Relaxed structures from a DFT study of Cl on Sb's site in GaSb (F-43m)

They can include metastable forms and reference structures, such as a clean host or a free molecule. Learned potentials proposed many of the starting structures, and made any amorphous part.

A periodic cell (ClGa64Sb63, charge +1, atomic moments summing to 0.5 μB), relaxed in r2SCAN+rVV10:
128
Lattice="-12.2093 0 12.2093 0 12.2093 12.2093 -12.2093 12.2093 0" pbc="T T T"
Ga -6.103 6.102 0.003
Ga -3.071 0.011 3.06
Ga -6.11 3.056 3.055
Ga -0.071 3.139 3.126
Ga -9.153 6.098 3.057
Ga -3.057 6.116 3.065
Ga -6.099 9.157 3.062
Ga -9.094 12.096 3.115
Sb -4.58 4.579 4.574
Sb -7.632 7.631 4.576
Sb -10.718 10.667 4.594
Sb -13.742 13.731 4.586
Ga -6.105 0.007 6.104
Ga -9.155 3.055 6.099
Ga -3.059 3.07 6.113
Ga -12.206 6.102 6.107
Ga -6.103 6.108 6.105
Ga -0.01 6.117 6.111
Ga -15.262 9.158 6.107
Ga -9.146 9.155 6.112
Ga -3.055 9.163 6.109
Ga -12.215 12.221 6.124
Ga -6.11 12.211 6.1
Ga -9.163 15.266 6.123
Sb -7.634 4.58 7.627
Sb -10.687 7.632 7.633
Sb -4.579 7.634 7.63
Sb -13.741 10.684 7.632
Sb -7.633 10.692 7.632
Sb -16.789 13.735 7.634
Sb -10.682 13.737 7.639
Sb -13.73 16.789 7.635
Ga -6.1 3.071 9.154
Ga -15.26 6.11 9.159
Ga -9.143 6.113 9.154
Ga -3.052 6.11 9.156
Ga -18.312 9.158 9.157
Ga -12.207 9.167 9.156
Ga -6.1 9.164 9.155
Ga -0.008 9.159 9.156
Ga -15.26 12.216 9.158
Ga -9.156 12.213 9.166
Ga -3.038 12.21 9.171
Ga -12.209 15.265 9.164
Ga -6.105 15.261 9.159
Ga -9.159 18.311 9.155
Sb -10.711 4.597 10.679
Sb -13.741 7.646 10.678
Sb -7.631 7.641 10.684
Sb -16.784 10.683 10.676
Sb -10.685 10.688 10.685
Sb -4.579 10.693 10.688
Sb -19.833 13.722 10.677
Sb -13.734 13.736 10.684
Sb -7.631 13.74 10.686
Sb -16.783 16.79 10.688
Sb -10.679 16.788 10.684
Sb -13.73 19.839 10.688
Ga -9.075 3.145 12.13
Ga -12.211 6.142 12.212
Ga -6.102 6.114 12.198
Ga -15.264 9.166 12.213
Ga -9.154 9.171 12.209
Ga -3.055 9.157 12.201
Ga -18.292 12.218 12.205
Ga -12.208 12.215 12.212
Ga -6.111 12.213 12.213
Ga -15.254 15.265 12.21
Ga -9.158 15.262 12.212
Ga -3.068 15.267 12.216
Ga -12.208 18.307 12.211
Ga -9.153 21.334 12.205
Ga -12.251 24.32 12.166
Sb -13.741 4.597 13.713
Sb -16.788 7.634 13.731
Sb -10.681 7.651 13.737
Sb -19.825 10.668 13.7
Sb -13.733 10.688 13.733
Sb -7.632 10.688 13.74
Cl -22.904 13.419 13.712
Sb -16.779 13.737 13.736
Sb -10.682 13.738 13.736
Sb -4.584 13.739 13.737
Sb -13.734 16.788 13.739
Sb -7.63 16.787 13.734
Sb -16.787 19.842 13.74
Sb -10.68 19.83 13.737
Sb -19.834 16.807 13.768
Sb -13.748 22.88 13.771
Ga -9.156 6.143 15.268
Ga -12.211 9.171 15.266
Ga -6.102 9.167 15.259
Ga -15.253 12.212 15.263
Ga -9.158 12.216 15.261
Ga -18.295 15.265 15.258
Ga -12.207 15.262 15.261
Ga -15.264 18.311 15.26
Ga -12.213 21.334 15.265
Sb -13.734 7.64 16.787
Sb -16.786 10.692 16.786
Sb -10.678 10.688 16.786
Sb -13.733 13.74 16.787
Sb -7.631 13.736 16.787
Sb -19.857 13.763 16.772
Sb -22.867 16.807 16.796
Sb -16.787 16.792 16.794
Sb -10.684 16.787 16.788
Sb -13.743 19.83 16.796
Sb -19.832 19.857 16.796
Sb -16.789 22.893 16.795
Ga -9.16 9.166 18.317
Ga -12.206 12.213 18.307
Ga -15.26 15.261 18.314
Ga -18.314 18.32 18.314
Sb -13.73 10.693 19.838
Sb -16.784 13.739 19.844
Sb -10.682 13.739 19.834
Sb -19.834 16.792 19.84
Sb -13.74 16.792 19.84
Sb -22.888 19.844 19.843
Sb -16.787 19.841 19.841
Sb -19.832 22.892 19.837
Ga -9.151 12.217 21.345
Ga -12.205 15.266 21.351
Sb -13.712 13.762 22.917
Sb -16.788 16.792 22.888
Sb -19.831 19.829 22.883
Sb -22.856 22.88 22.881

A periodic cell (ClGa27Sb26, charge +2), relaxed in r2SCAN+rVV10:
54
Lattice="9.157 0 -9.157 0 9.157 -9.157 9.157 9.157 0" pbc="T T T"
Cl 10.496 10.43 -16.654
Sb 13.779 13.767 -16.714
Sb 16.766 16.756 -16.729
Sb 10.62 7.594 -13.72
Sb 7.602 10.611 -13.712
Sb 13.731 10.724 -13.721
Sb 10.714 13.728 -13.716
Sb 16.769 13.74 -13.715
Sb 13.717 16.781 -13.709
Ga 6.091 6.108 -12.195
Ga 9.152 9.142 -12.162
Ga 12.199 12.202 -12.167
Sb 10.616 4.603 -10.732
Sb 7.608 7.622 -10.666
Sb 13.722 7.629 -10.674
Sb 4.605 10.636 -10.714
Sb 10.68 10.67 -10.669
Sb 16.781 10.714 -10.671
Sb 7.637 13.721 -10.676
Sb 13.729 13.742 -10.676
Sb 10.707 16.78 -10.658
Ga 12.2 9.147 -9.152
Ga 9.152 12.192 -9.159
Ga 15.218 12.195 -9.151
Ga 9.15 6.125 -9.144
Ga 6.118 9.16 -9.129
Ga 12.186 15.218 -9.139
Sb 7.611 4.567 -7.67
Sb 4.557 7.618 -7.663
Sb 10.679 7.629 -7.629
Sb 7.646 10.672 -7.624
Sb 13.716 10.67 -7.63
Sb 10.675 13.696 -7.625
Ga 6.101 6.106 -6.092
Ga 12.19 6.13 -6.093
Ga 9.154 9.139 -6.104
Ga 15.208 9.141 -6.103
Ga 6.143 12.184 -6.098
Ga 12.21 12.195 -6.102
Ga 9.153 15.203 -6.11
Ga 9.034 3.119 -5.988
Ga 3.105 9.055 -5.994
Sb 4.572 4.568 -4.591
Sb 7.63 7.627 -4.581
Sb 10.674 10.672 -4.598
Ga 6.115 3.075 -3.068
Ga 3.074 6.112 -3.068
Ga 12.173 9.159 -3.066
Ga 9.148 12.179 -3.089
Ga 9.135 6.107 -3.045
Ga 6.102 9.127 -3.045
Ga 3.303 3.329 -0.248
Ga 6.115 6.112 -0.023
Ga 9.071 9.075 -0.022

A periodic cell (ClGa27Sb26, charge +2), relaxed in r2SCAN+rVV10:
54
Lattice="9.157 0 -9.157 0 9.157 -9.157 9.157 9.157 0" pbc="T T T"
Cl 10.477 10.504 -16.754
Sb 13.822 13.77 -16.723
Sb 16.811 16.771 -16.725
Ga 12.238 15.282 -15.248
Sb 10.67 7.59 -13.704
Sb 7.648 10.62 -13.718
Sb 13.785 10.752 -13.713
Sb 10.739 13.719 -13.74
Sb 16.811 13.754 -13.707
Sb 13.75 16.787 -13.707
Ga 6.124 6.117 -12.191
Ga 9.195 9.155 -12.168
Ga 6.156 12.221 -12.208
Ga 12.219 12.209 -12.171
Ga 9.177 15.262 -12.205
Sb 10.668 4.612 -10.734
Sb 7.652 7.634 -10.671
Sb 13.774 7.637 -10.666
Sb 4.638 10.634 -10.695
Sb 10.721 10.669 -10.662
Sb 16.811 10.721 -10.673
Sb 7.682 13.72 -10.673
Sb 13.748 13.752 -10.683
Sb 10.73 16.799 -10.651
Ga 9.188 6.127 -9.152
Ga 9.195 12.194 -9.152
Ga 15.234 12.195 -9.164
Ga 6.17 15.275 -9.175
Ga 12.236 9.14 -9.145
Ga 6.167 9.165 -9.123
Ga 12.206 15.229 -9.142
Sb 7.644 4.56 -7.692
Sb 4.62 7.594 -7.67
Sb 10.717 7.62 -7.625
Sb 7.693 10.673 -7.613
Sb 13.747 10.67 -7.625
Sb 10.713 13.702 -7.617
Ga 3.084 3.036 -6.094
Ga 6.153 6.086 -6.09
Ga 9.197 9.132 -6.096
Ga 15.246 9.148 -6.098
Ga 6.193 12.203 -6.101
Ga 9.195 15.217 -6.105
Ga 9.076 3.108 -6.03
Ga 3.228 8.996 -5.935
Sb 4.62 4.556 -4.586
Sb 7.664 7.625 -4.58
Sb 10.709 10.674 -4.586
Ga 3.056 0.005 -3.056
Ga 3.141 6.109 -3.057
Ga 9.185 12.189 -3.08
Ga 6.141 9.139 -3.049
Ga 3.312 3.311 -0.228
Ga 9.113 9.113 -0.004

A periodic cell (ClGa64Sb63), relaxed in r2SCAN+rVV10:
128
Lattice="-12.2093 0 12.2093 0 12.2093 12.2093 -12.2093 12.2093 0" pbc="T T T"
Ga -6.089 3.046 3.046
Ga -6.03 9.056 3.071
Ga -15.171 12.295 3.077
Ga -9.014 11.87 3.179
Sb -13.448 13.893 4.291
Sb -4.547 4.554 4.574
Sb -7.607 7.583 4.595
Sb -10.716 10.581 4.664
Ga -12.238 12.292 6.015
Ga -15.141 15.211 5.987
Ga -9.161 3.045 6.117
Ga -6.082 6.054 6.126
Ga -15.253 9.181 6.1
Ga -3.06 9.159 6.11
Ga -18.296 12.239 6.126
Ga -9.132 9.085 6.151
Sb -4.58 7.623 7.632
Sb -7.634 10.686 7.626
Sb -13.739 10.76 7.579
Sb -10.678 13.741 7.599
Sb -16.787 13.791 7.631
Sb -13.726 16.765 7.598
Sb -7.637 4.559 7.66
Sb -10.695 7.607 7.664
Ga -12.212 9.231 9.106
Ga -6.098 9.168 9.149
Ga -15.281 12.238 9.139
Ga -9.157 12.228 9.145
Ga -12.201 15.254 9.14
Ga -15.282 18.263 9.132
Ga -12.228 21.269 9.085
Ga -12.181 3.082 9.176
Ga -15.258 6.136 9.156
Ga -9.14 6.104 9.183
Ga -18.315 9.179 9.163
Ga -21.355 12.281 9.245
Ga -18.428 15.219 9.272
Sb -13.779 7.756 10.633
Sb -10.713 4.639 10.723
Sb -7.632 7.663 10.686
Sb -10.68 10.71 10.674
Sb -4.574 10.685 10.686
Sb -16.842 10.76 10.682
Sb -13.74 13.746 10.674
Sb -7.622 13.745 10.675
Sb -16.817 16.769 10.689
Sb -10.678 16.779 10.674
Sb -13.751 19.791 10.661
Sb -20.117 13.881 10.961
Ga -12.277 6.219 12.14
Ga -12.346 24.075 12.059
Ga -15.23 3.072 12.23
Ga -6.13 6.104 12.194
Ga -15.307 9.228 12.201
Ga -9.169 9.181 12.217
Ga -12.214 12.224 12.204
Ga -6.096 12.223 12.21
Ga -18.403 12.281 12.2
Ga -15.271 15.257 12.21
Ga -9.154 15.258 12.208
Ga -12.212 18.29 12.202
Ga -15.304 21.296 12.184
Ga -9.147 21.308 12.204
Ga -9.658 3.193 12.71
Cl -22.806 12.571 13.644
Sb -13.679 4.622 13.703
Sb -16.728 7.583 13.717
Sb -10.68 7.639 13.733
Sb -19.735 10.55 13.71
Sb -13.739 10.703 13.736
Sb -7.624 10.705 13.735
Sb -16.804 13.739 13.735
Sb -10.682 13.738 13.736
Sb -4.551 13.739 13.73
Sb -13.742 16.782 13.737
Sb -7.62 16.779 13.731
Sb -16.82 19.819 13.747
Sb -10.675 19.802 13.733
Sb -19.88 16.849 13.764
Sb -13.817 22.788 13.774
Ga -11.626 3.221 14.678
Ga -12.196 9.175 15.248
Ga -18.329 15.291 15.23
Ga -15.217 6.081 15.28
Ga -6.048 9.234 15.267
Ga -15.267 12.22 15.261
Ga -9.15 12.222 15.27
Ga -12.208 15.261 15.262
Ga -15.273 18.301 15.266
Ga -9.145 18.288 15.27
Ga -21.289 18.435 15.33
Ga -12.202 21.312 15.26
Sb -19.889 13.746 16.721
Sb -22.854 16.838 16.727
Sb -13.729 7.659 16.782
Sb -16.788 10.677 16.779
Sb -10.682 10.701 16.793
Sb -13.739 13.745 16.791
Sb -7.622 13.746 16.795
Sb -16.806 16.788 16.795
Sb -10.684 16.782 16.797
Sb -13.746 19.824 16.799
Sb -19.782 19.967 16.836
Sb -16.73 22.974 16.794
Ga -12.221 6.084 18.267
Ga -18.341 12.207 18.278
Ga -12.209 12.219 18.318
Ga -21.385 15.283 18.277
Ga -15.268 15.266 18.318
Ga -18.311 18.344 18.315
Ga -12.214 18.301 18.325
Ga -9.145 9.227 18.363
Sb -13.728 10.676 19.839
Sb -16.784 13.718 19.834
Sb -19.827 16.779 19.813
Sb -22.873 19.795 19.784
Sb -16.783 19.871 19.84
Sb -10.686 13.738 19.86
Sb -13.743 16.787 19.858
Sb -19.836 22.968 19.898
Ga -21.357 18.292 21.348
Ga -15.231 12.206 21.389
Ga -18.301 15.261 21.353
Sb -22.863 22.76 22.791
Sb -13.675 13.745 22.939
Sb -16.759 16.78 22.879
Sb -19.819 19.812 22.874
Ga -18.294 18.291 24.411

A periodic cell (ClGa27Sb26), relaxed in r2SCAN+rVV10:
54
Lattice="9.157 0 -9.157 0 9.157 -9.157 9.157 9.157 0" pbc="T T T"
Cl 10.674 10.619 -16.839
Sb 13.728 13.738 -16.802
Sb 16.797 16.794 -16.748
Ga 6.102 9.173 -15.24
Sb 10.663 7.644 -13.737
Sb 7.637 10.703 -13.732
Sb 13.726 10.693 -13.75
Sb 10.668 13.74 -13.747
Sb 16.785 13.731 -13.731
Sb 13.734 16.786 -13.735
Ga 9.171 3.068 -12.202
Ga 6.107 6.109 -12.209
Ga 3.069 9.168 -12.211
Ga 9.147 9.172 -12.201
Ga 12.202 12.223 -12.22
Sb 10.696 4.589 -10.671
Sb 7.635 7.631 -10.683
Sb 13.741 7.633 -10.687
Sb 4.581 10.699 -10.678
Sb 10.691 10.688 -10.685
Sb 16.801 10.703 -10.669
Sb 7.633 13.741 -10.683
Sb 13.74 13.731 -10.688
Sb 10.716 16.791 -10.674
Ga 9.158 6.112 -9.154
Ga 6.114 9.169 -9.169
Ga 12.215 9.159 -9.159
Ga 9.155 12.207 -9.163
Ga 12.215 15.242 -9.152
Ga 9.148 18.275 -9.166
Ga 6.112 3.069 -9.142
Sb 4.575 7.644 -7.655
Sb 7.643 4.588 -7.615
Sb 10.687 7.637 -7.63
Sb 7.634 10.685 -7.628
Sb 13.742 10.684 -7.632
Sb 10.686 13.721 -7.629
Ga 3.056 3.044 -6.1
Ga 9.14 3.049 -6.102
Ga 6.083 6.116 -6.104
Ga 12.21 6.105 -6.106
Ga 3.048 9.127 -6.111
Ga 9.159 9.157 -6.103
Ga 6.102 12.22 -6.116
Ga 9.165 15.242 -6.097
Sb 4.575 4.582 -4.581
Sb 7.628 7.631 -4.581
Sb 10.682 10.684 -4.572
Ga 6.101 3.068 -3.054
Ga 3.057 6.117 -3.069
Ga 6.112 9.159 -3.051
Ga 9.154 6.121 -3.039
Ga 3.057 3.049 -0.017
Ga 6.124 6.122 -0.004

A periodic cell (ClGa64Sb63), relaxed in r2SCAN+rVV10:
128
Lattice="-12.2093 0 12.2093 0 12.2093 12.2093 -12.2093 12.2093 0" pbc="T T T"
Ga -11.57 11.963 0.639
Ga -9.711 11.973 2.502
Ga -6.093 3.037 3.056
Ga -3.11 6.169 3.06
Ga -6.135 9.175 3.064
Ga -15.24 12.21 3.055
Sb -13.675 13.758 4.533
Sb -4.578 4.584 4.578
Sb -7.633 7.621 4.578
Sb -10.743 10.619 4.554
Ga -9.155 3.036 6.119
Ga -3.019 3.071 6.09
Ga -6.1 6.105 6.112
Ga -9.147 9.174 6.076
Ga -18.296 12.214 6.122
Ga -12.199 12.196 6.088
Sb -7.634 4.584 7.633
Sb -4.576 7.64 7.634
Sb -10.703 7.67 7.596
Sb -13.752 10.691 7.607
Sb -7.631 10.693 7.611
Sb -10.681 13.725 7.617
Sb -16.783 13.77 7.636
Sb -13.722 16.804 7.643
Ga -9.153 6.167 9.102
Ga -12.216 9.184 9.144
Ga -15.276 12.207 9.146
Ga -9.152 18.231 9.113
Ga -6.121 3.07 9.191
Ga -3.048 6.117 9.163
Ga -6.093 9.182 9.152
Ga -21.366 12.207 9.18
Ga -9.152 12.204 9.151
Ga -12.209 15.244 9.15
Ga -6.085 15.235 9.151
Ga -12.21 21.391 9.206
Sb -10.75 4.68 10.584
Sb -7.623 7.65 10.676
Sb -13.759 7.667 10.661
Sb -16.814 10.691 10.669
Sb -10.68 10.691 10.683
Sb -4.548 10.692 10.686
Sb -13.744 13.722 10.676
Sb -7.617 13.719 10.686
Sb -19.889 13.758 10.743
Sb -16.778 16.803 10.698
Sb -10.679 16.758 10.683
Sb -13.718 19.829 10.703
Ga -9.039 3.413 12.083
Ga -12.223 6.169 12.198
Ga -6.048 6.174 12.211
Ga -15.276 9.185 12.205
Ga -9.146 9.17 12.21
Ga -18.334 12.198 12.221
Ga -12.208 12.209 12.211
Ga -6.087 12.195 12.218
Ga -15.269 15.244 12.211
Ga -9.144 15.239 12.21
Ga -6.051 18.241 12.214
Ga -12.2 18.281 12.22
Ga -15.214 21.392 12.209
Sb -13.836 4.681 13.672
Sb -16.824 7.67 13.717
Sb -10.681 7.657 13.739
Sb -19.866 10.621 13.68
Sb -13.736 10.691 13.739
Sb -7.617 10.684 13.748
Sb -16.801 13.724 13.739
Sb -10.677 13.727 13.742
Sb -4.557 13.732 13.736
Cl -22.953 14.766 13.682
Sb -13.737 16.758 13.741
Sb -7.622 16.769 13.742
Sb -10.682 19.819 13.739
Sb -19.752 16.888 13.799
Sb -16.734 19.877 13.764
Sb -13.694 22.855 13.804
Ga -9.137 6.179 15.284
Ga -12.21 9.17 15.273
Ga -15.268 12.203 15.268
Ga -9.15 12.203 15.271
Ga -18.403 15.149 15.288
Ga -12.209 15.239 15.275
Ga -15.31 18.227 15.268
Ga -9.157 18.294 15.264
Ga -12.282 21.232 15.332
Ga -18.284 21.388 15.281
Ga -12.335 3.412 15.38
Sb -20.114 13.55 16.514
Sb -13.743 7.65 16.797
Sb -16.808 10.693 16.789
Sb -10.673 10.683 16.803
Sb -13.733 13.719 16.802
Sb -7.62 13.727 16.799
Sb -16.845 16.703 16.788
Sb -10.678 16.768 16.798
Sb -13.784 19.705 16.837
Sb -19.804 19.874 16.825
Sb -16.754 22.904 16.814
Sb -22.831 16.888 16.878
Ga -18.42 12.251 18.209
Ga -21.339 15.151 18.226
Ga -15.266 9.183 18.328
Ga -12.202 12.195 18.334
Ga -15.268 15.234 18.335
Ga -18.313 18.272 18.316
Ga -15.259 21.322 18.318
Ga -21.347 21.388 18.344
Ga -12.208 6.175 18.373
Ga -12.206 18.243 18.367
Sb -16.787 13.682 19.842
Sb -19.842 16.707 19.786
Sb -16.785 19.805 19.844
Sb -13.733 10.692 19.874
Sb -10.684 13.731 19.864
Sb -13.726 16.716 19.898
Sb -22.864 19.878 19.895
Sb -19.815 22.904 19.873
Ga -15.254 18.281 21.375
Ga -18.311 21.323 21.369
Ga -15.151 12.262 21.479
Ga -12.255 15.144 21.462
Sb -19.79 19.707 22.848
Sb -16.729 16.715 22.903
Sb -22.823 22.851 22.937
Sb -13.454 13.528 23.176
Ga -15.165 15.145 24.377
Ga -21.295 21.231 24.352

A periodic cell (ClGa64Sb63, charge -2), relaxed in r2SCAN+rVV10:
128
Lattice="-12.2093 0 12.2093 0 12.2093 12.2093 -12.2093 12.2093 0" pbc="T T T"
Ga -6.091 3.06 3.046
Ga -9.158 6.141 3.036
Ga -12.247 9.16 3.092
Ga -0.174 3.369 3.217
Sb -10.63 10.739 4.456
Sb -13.702 13.7 4.538
Sb -4.576 4.602 4.58
Sb -7.628 7.657 4.572
Ga -9.181 9.225 6.04
Ga -9.15 3.066 6.109
Ga -3.02 3.051 6.064
Ga -12.209 6.086 6.136
Ga -6.098 6.137 6.103
Ga -18.301 12.21 6.108
Ga -12.142 12.165 6.057
Sb -7.62 4.606 7.628
Sb -10.69 7.701 7.578
Sb -4.567 7.665 7.63
Sb -13.735 10.709 7.599
Sb -7.617 10.717 7.578
Sb -10.675 13.737 7.61
Sb -16.789 13.77 7.619
Sb -13.735 16.794 7.626
Ga -9.14 6.209 9.079
Ga -12.218 9.186 9.139
Ga -6.08 9.228 9.144
Ga -15.273 12.219 9.135
Ga -9.139 12.211 9.134
Ga -12.198 15.26 9.146
Ga -6.131 3.054 9.178
Ga -15.249 6.099 9.16
Ga -3.052 6.116 9.151
Sb -10.694 4.698 10.561
Sb -13.736 7.661 10.671
Sb -7.599 7.672 10.664
Sb -16.807 10.704 10.671
Sb -10.674 10.695 10.674
Sb -4.515 10.716 10.685
Sb -19.863 13.705 10.71
Sb -13.739 13.741 10.673
Sb -7.61 13.737 10.673
Sb -16.785 16.795 10.679
Sb -10.679 16.791 10.68
Sb -13.728 19.844 10.683
Ga -8.986 3.365 12.032
Ga -18.272 6.083 12.198
Ga -12.208 6.131 12.2
Ga -6.058 6.156 12.203
Ga -21.313 9.16 12.17
Ga -15.27 9.182 12.192
Ga -9.145 9.166 12.203
Ga -12.206 12.217 12.205
Ga -6.075 12.212 12.206
Ga -15.262 15.263 12.214
Ga -9.137 15.267 12.201
Ga -12.193 18.332 12.219
Ga -15.215 21.393 12.236
Ga -18.341 12.165 12.264
Ga -23.849 12.381 12.754
Cl -10.838 3.005 13.574
Sb -13.848 4.7 13.713
Sb -10.678 7.643 13.733
Sb -16.832 7.7 13.72
Sb -13.736 10.693 13.735
Sb -7.617 10.69 13.736
Sb -16.795 13.739 13.736
Sb -4.552 13.747 13.734
Sb -10.677 13.751 13.736
Sb -13.732 16.793 13.735
Sb -7.62 16.803 13.736
Sb -16.76 19.869 13.743
Sb -10.68 19.885 13.729
Sb -13.641 22.923 13.685
Sb -19.943 10.743 13.781
Sb -19.743 16.854 13.778
Ga -21.91 12.468 14.702
Ga -18.365 9.224 15.234
Ga -15.227 24.369 15.198
Ga -9.155 6.12 15.257
Ga -15.334 6.205 15.27
Ga -12.208 9.164 15.266
Ga -15.27 12.213 15.27
Ga -9.151 12.215 15.261
Ga -18.36 15.183 15.321
Ga -12.209 15.272 15.277
Ga -15.287 18.287 15.27
Ga -18.301 21.374 15.272
Sb -20.043 13.578 16.575
Sb -13.744 7.666 16.808
Sb -16.826 10.719 16.794
Sb -10.678 10.691 16.795
Sb -13.735 13.739 16.801
Sb -7.62 13.745 16.79
Sb -16.805 16.749 16.795
Sb -10.669 16.807 16.788
Sb -19.83 19.845 16.791
Sb -13.743 19.797 16.799
Sb -16.765 22.904 16.786
Sb -22.845 16.854 16.879
Ga -18.379 12.33 18.238
Ga -15.258 9.226 18.327
Ga -12.204 12.214 18.337
Ga -21.299 15.183 18.257
Ga -18.308 18.3 18.316
Ga -21.349 21.373 18.317
Ga -15.251 21.351 18.307
Ga -12.207 6.156 18.357
Ga -15.266 15.253 18.352
Sb -19.827 16.745 19.817
Sb -16.78 19.837 19.838
Sb -19.835 22.905 19.849
Sb -13.719 10.711 19.896
Sb -16.751 13.689 19.86
Sb -10.668 13.748 19.856
Sb -13.712 16.754 19.883
Sb -22.87 19.865 19.861
Ga -18.264 15.244 21.346
Ga -21.346 18.282 21.34
Ga -12.231 15.193 21.441
Ga -24.376 21.386 21.402
Ga -18.317 21.35 21.364
Ga -21.41 24.374 21.394
Ga -15.133 12.318 21.483
Sb -16.737 16.75 22.9
Sb -19.818 19.796 22.878
Sb -22.925 22.918 22.97
Sb -13.475 13.585 23.139
Ga -15.174 15.193 24.381

A periodic cell (ClGa27Sb26, charge -2), relaxed in r2SCAN+rVV10:
54
Lattice="9.157 0 -9.157 0 9.157 -9.157 9.157 9.157 0" pbc="T T T"
Ga 15.24 15.307 -18.198
Sb 13.552 13.553 -17.063
Sb 16.916 16.949 -16.897
Cl 9.599 10.559 -15.687
Ga 15.255 12.392 -15.379
Ga 12.309 15.195 -15.411
Ga 9.213 6.238 -15.308
Sb 10.792 7.806 -13.866
Sb 13.842 10.754 -13.806
Sb 10.74 13.77 -13.763
Sb 16.874 13.791 -13.82
Sb 13.784 16.761 -13.849
Sb 7.34 10.758 -13.439
Ga 6.188 6.137 -12.281
Ga 3.159 9.122 -12.265
Ga 9.197 9.218 -12.274
Ga 9.274 3.239 -12.191
Ga 12.089 6.168 -12.183
Ga 12.259 12.202 -12.25
Sb 16.856 10.755 -10.785
Sb 10.728 16.729 -10.805
Sb 7.753 7.612 -10.73
Sb 13.772 7.641 -10.715
Sb 10.714 10.721 -10.693
Sb 13.801 13.757 -10.744
Sb 7.602 13.795 -10.634
Sb 10.945 4.42 -10.502
Sb 4.374 10.635 -10.445
Ga 9.305 6.048 -9.241
Ga 3.122 6.125 -9.205
Ga 6.191 9.121 -9.233
Ga 12.248 9.16 -9.184
Ga 9.177 12.245 -9.157
Ga 15.302 12.197 -9.195
Ga 2.386 10.31 -8.498
Sb 7.656 4.613 -7.681
Sb 4.721 7.573 -7.654
Sb 7.633 10.717 -7.65
Sb 10.727 13.795 -7.652
Sb 10.708 7.647 -7.644
Sb 13.752 10.716 -7.644
Ga 3.23 9.345 -6.34
Ga 6.18 0.049 -6.133
Ga 3.072 3.086 -6.096
Ga 6.157 6.072 -6.08
Ga 9.207 9.222 -6.126
Ga 8.749 3.329 -5.695
Sb 7.674 7.664 -4.604
Sb 4.535 4.648 -4.525
Sb 10.724 10.718 -4.548
Ga 9.16 6.074 -3.089
Ga 6.131 9.193 -3.076
Ga 5.832 3.125 -2.768
Ga 0.23 0.181 -0.176

A periodic cell (ClGa64Sb63, charge -2), relaxed in r2SCAN+rVV10:
128
Lattice="-12.2093 0 12.2093 0 12.2093 12.2093 -12.2093 12.2093 0" pbc="T T T"
Cl -11.69 13.791 2.523
Ga -12.188 9.259 3.028
Ga -15.205 12.257 3.047
Ga -6.133 3.052 3.081
Ga -3.099 6.103 3.086
Ga -6.077 9.072 3.102
Ga -0.435 3.381 3.479
Sb -10.609 10.849 4.438
Sb -4.652 4.6 4.638
Sb -7.683 7.637 4.624
Sb -14.005 13.812 4.846
Ga -12.207 12.254 6.044
Ga -12.214 6.144 6.101
Ga -15.259 9.166 6.1
Ga -9.232 9.238 6.07
Ga -3.083 9.154 6.129
Ga -6.13 12.219 6.102
Ga -9.179 15.221 6.084
Ga -12.253 18.31 6.149
Ga -6.191 6.103 6.176
Ga -3.315 3.094 6.358
Sb -10.683 7.644 7.65
Sb -13.712 10.704 7.6
Sb -7.648 10.685 7.633
Sb -10.711 13.742 7.645
Sb -7.712 4.571 7.718
Sb -4.617 7.63 7.662
Sb -13.808 16.809 7.7
Sb -16.992 13.707 7.832
Ga -9.148 18.284 9.141
Ga -12.266 21.28 9.129
Ga -12.151 3.169 9.221
Ga -3.135 6.103 9.238
Ga -6.147 9.147 9.191
Ga -12.235 9.152 9.16
Ga -15.255 12.196 9.153
Ga -9.175 12.207 9.162
Ga -3.059 12.213 9.174
Ga -12.244 15.263 9.178
Ga -6.104 15.254 9.152
Ga -9.291 6.032 9.282
Ga -18.528 15.238 9.371
Sb -13.709 7.585 10.702
Sb -7.66 7.588 10.708
Sb -16.742 10.632 10.667
Sb -10.695 10.675 10.695
Sb -4.586 10.681 10.696
Sb -13.763 13.736 10.708
Sb -7.639 13.736 10.688
Sb -10.692 16.79 10.687
Sb -13.789 19.843 10.731
Sb -16.88 16.781 10.768
Sb -10.499 4.326 10.934
Sb -20.066 13.662 10.897
Ga -11.968 0.127 12.022
Ga -12.12 6.015 12.149
Ga -15.247 9.103 12.219
Ga -9.178 9.128 12.225
Ga -18.303 12.142 12.157
Ga -12.228 12.195 12.219
Ga -6.112 12.206 12.221
Ga -15.314 15.239 12.245
Ga -3.038 15.223 12.225
Ga -9.173 15.253 12.22
Ga -12.219 18.318 12.222
Ga -6.097 18.282 12.2
Ga -18.446 18.243 12.345
Ga -15.232 21.445 12.282
Ga -22.028 13.314 12.859
Sb -20.097 16.542 13.566
Sb -13.796 4.647 13.724
Sb -16.796 7.596 13.749
Sb -19.724 10.55 13.725
Sb -7.645 10.675 13.744
Sb -13.753 16.786 13.74
Sb -7.645 16.79 13.744
Sb -16.808 19.852 13.74
Sb -10.694 19.858 13.743
Sb -13.6 23.058 13.66
Sb -10.702 7.597 13.752
Sb -13.756 10.666 13.75
Sb -16.858 13.721 13.752
Sb -10.704 13.729 13.753
Sb -4.597 13.742 13.758
Ga -21.19 12.336 15.008
Ga -18.373 15.384 15.202
Ga -21.313 18.233 15.18
Ga -12.222 9.133 15.27
Ga -15.295 12.211 15.254
Ga -9.171 12.195 15.278
Ga -12.23 15.264 15.282
Ga -9.179 18.317 15.274
Ga -15.25 18.355 15.267
Ga -18.32 21.363 15.285
Sb -13.766 7.628 16.813
Sb -16.806 10.676 16.799
Sb -10.703 10.667 16.803
Sb -13.752 13.718 16.798
Sb -7.658 13.732 16.813
Sb -19.804 13.764 16.75
Sb -16.77 16.796 16.767
Sb -10.691 16.783 16.81
Sb -22.891 16.855 16.846
Sb -19.861 19.8 16.763
Sb -13.704 19.903 16.762
Sb -16.758 22.914 16.762
Ga -12.211 12.21 18.34
Ga -15.263 15.272 18.314
Ga -18.306 18.305 18.296
Ga -21.385 21.314 18.297
Ga -18.314 24.403 18.307
Ga -9.192 15.237 18.366
Sb -16.787 13.729 19.835
Sb -19.842 16.762 19.811
Sb -13.714 16.791 19.826
Sb -22.915 19.805 19.844
Sb -16.778 19.826 19.83
Sb -19.83 22.839 19.791
Sb -13.751 10.673 19.853
Sb -10.706 13.719 19.904
Ga -21.324 24.347 21.346
Ga -15.244 18.302 21.356
Ga -18.305 21.344 21.353
Sb -13.711 13.761 22.849
Sb -22.887 22.759 22.775
Sb -16.765 16.763 22.89
Sb -19.829 19.808 22.878
Ga -21.35 21.337 24.402
